Relaxed structures: WS2

In WS2, one W atom in 8 was replaced by Gd, Er or Lu. All runs used one cell of 24 atoms, in which the atoms and the lattice relaxed.

WS2 (P63/mmc), relaxed in rVV10 (our DFT code):
{"group": "P6_3/mmc", "cell": {"a": 3.214, "c": 12.481}, "sites": [["S", "4f", "1/3", "2/3", 0.623], ["W", "2c", "1/3", "2/3", 0.25]]}

WS2 (P63/mmc), relaxed in vdW-DF2 (VASP):
{"group": "P6_3/mmc", "cell": {"a": 3.282, "c": 12.916}, "sites": [["S", "4f", "1/3", "2/3", 0.6269], ["W", "2c", "1/3", "2/3", 0.25]]}

WS2 (P63/mmc), relaxed in HSE06+D3(BJ) (VASP):
{"group": "P6_3/mmc", "cell": {"a": 3.118, "c": 11.865}, "sites": [["S", "4f", "1/3", "2/3", 0.1187], ["W", "2d", "1/3", "2/3", 0.75]]}

WS2 (P63/mmc), relaxed in optB88-vdW (CP2K):
{"group": "P6_3/mmc", "cell": {"a": 3.191, "c": 12.468}, "sites": [["S", "4f", "1/3", "2/3", 0.6237], ["W", "2c", "1/3", "2/3", 0.25]]}

Gd substituting for W in WS2 (P63/mmc), 1 in 8, spin-polarized, relaxed in rVV10 (our DFT code):
{"group": "P-6m2", "cell": {"a": 6.599, "c": 12.359}, "sites": [["Gd", "1a", 0, 0, 0], ["S", "2g", 0, 0, 0.3742], ["S", "2i", "2/3", "1/3", 0.1216], ["S", "6n", 0.1788, 0.3576, 0.1333], ["S", "6n", 0.5001, 0.0001, 0.3742], ["W", "1f", "2/3", "1/3", 0.5], ["W", "3j", 0.0135, 0.5067, 0], ["W", "3k", 0.1667, 0.3334, 0.5]]}

Gd substituting for W in WS2 (P63/mmc), 1 in 8, spin-polarized, relaxed in r2SCAN+D3(BJ) (our DFT code):
{"group": "P-6m2", "cell": {"a": 6.507, "c": 12.283}, "sites": [["Gd", "1a", 0, 0, 0], ["S", "2g", 0, 0, 0.3754], ["S", "2i", "2/3", "1/3", 0.1205], ["S", "6n", 0.1791, 0.3582, 0.1323], ["S", "6n", 0.5, 0.0001, 0.3754], ["W", "1f", "2/3", "1/3", 0.5], ["W", "3j", 0.0135, 0.5068, 0], ["W", "3k", 0.1667, 0.3334, 0.5]]}

Er substituting for W in WS2 (P63/mmc), 1 in 8, spin-polarized, relaxed in rVV10 (our DFT code):
{"group": "P-6m2", "cell": {"a": 6.575, "c": 12.364}, "sites": [["Er", "1a", 0, 0, 0], ["S", "2g", 0, 0, 0.374], ["S", "2i", "2/3", "1/3", 0.1222], ["S", "6n", 0.1767, 0.3534, 0.1323], ["S", "6n", 0.5, 0.0001, 0.3739], ["W", "1f", "2/3", "1/3", 0.5], ["W", "3j", 0.0123, 0.5062, 0], ["W", "3k", 0.1667, 0.3334, 0.5]]}

Lu substituting for W in WS2 (P63/mmc), 1 in 8, relaxed in rVV10 (our DFT code):
{"group": "P-6m2", "cell": {"a": 6.568, "c": 12.346}, "sites": [["Lu", "1a", 0, 0, 0], ["S", "2g", 0, 0, 0.3737], ["S", "2i", "2/3", "1/3", 0.123], ["S", "6n", 0.1754, 0.3508, 0.1312], ["S", "6n", 0.5, 0, 0.3736], ["W", "1f", "2/3", "1/3", 0.5], ["W", "3j", 0.0122, 0.5061, 0], ["W", "3k", 0.1667, 0.3334, 0.5]]}

Lu substituting for W in WS2 (P63/mmc), 1 in 8, relaxed in vdW-DF2 (VASP):
{"group": "P-6m2", "cell": {"a": 6.72, "c": 12.771}, "sites": [["Lu", "1a", 0, 0, 0], ["S", "2g", 0, 0, 0.3776], ["S", "2i", "2/3", "1/3", 0.1203], ["S", "6n", 0.176, 0.352, 0.1264], ["S", "6n", 0.5, 0.0001, 0.3776], ["W", "1f", "2/3", "1/3", 0.5], ["W", "3j", 0.0098, 0.5049, 0], ["W", "3k", 0.1667, 0.3334, 0.5]]}

Lu substituting for W in WS2 (P63/mmc), 1 in 8, relaxed in r2SCAN+D3(BJ) (our DFT code):
{"group": "P-6m2", "cell": {"a": 6.475, "c": 12.275}, "sites": [["Lu", "1a", 0, 0, 0], ["S", "2g", 0, 0, 0.3749], ["S", "2i", "2/3", "1/3", 0.1214], ["S", "6n", 0, 0.5, 0.3748], ["S", "6n", 0.1755, 0.3509, 0.1299], ["W", "1f", "2/3", "1/3", 0.5], ["W", "3j", 0.0134, 0.5067, 0], ["W", "3k", 0.1667, 0.3334, 0.5]]}
